Crystal record: Hg3Zn2S3Se2 (Cm)

Hg3Zn2S3Se2 was built from Cd3Zn2S3Se2 (Cm; itself made from CdS by substitution) by replacing Cd by Hg.

How was it computed?
The geometry is from r2SCAN (VASP, 450 eV cutoff) under symmetry constraints. Values from PBEsol (VASP) and the machine-learned potential PET-OMat-S follow a separate relaxation.

Computing times, on virtual CPUs of a shared server
Method | k-points | One run
r2SCAN (VASP) | 7×7×7 | not given
r2SCAN (GPAW) | 7×7×7 | 18 min on 8 CPUs
PBEsol (VASP) | 7×7×7 | not given
PET-OMat-S | n/a | under 1 s on 1 CPU
One run is the wall time to compute the 10-atom cell from scratch, at fixed geometry with those k-points, plus any analysis of its bands, orbitals and charges, which differs between methods.

Spin-orbit coupling is left out of the properties listed below, though the crystal holds Hg. The formation energy's elemental references include the S8 molecule.

Where are the atoms?
The crystal is monoclinic (Cm). Its primitive cell in POSCAR format:
Hg3Zn2S3Se2
1.0
0 -4.0928 0
-3.334 2.0464 -5.9494
6.7279 2.0464 -5.9641
S Zn Se Hg
3 2 2 3
Direct
0.7901 0.1648 0.4155
0.9881 0.7281 0.2481
0.2157 0.3706 0.0609
0.2039 0.5862 0.8215
0.8008 0.4107 0.1909
0.3902 0.9375 0.843
0.6114 0.5453 0.6776
0.0129 0.0164 0.0093
0.3902 0.202 0.5783
0.5967 0.7884 0.405

What is known of its stability?
At 0 K, PET-OMat-S finds no imaginary vibration in a supercell of 80 atoms.

What does the calculation predict?
Property | r2SCAN | PBEsol | PET-OMat-S
Band gap (eV) | 0.38 | 0.00 | n/a
Formation energy (eV/atom) | −0.481 | −0.395 | −0.383
Volume per atom (Å³) | 24.52 | 24.03 | 25.40
Bulk modulus (GPa) | n/a | n/a | 52
Harmonic-mean electron mass (m_e) | 0.055 | n/a | n/a
Harmonic-mean hole mass (m_e) | 0.14 | n/a | n/a

In r2SCAN the gap is direct; the valence edge is mainly Se p and S p; the conduction edge is mainly Hg s and S s. In GPAW, r2SCAN gives a formation energy of −0.521 eV/atom.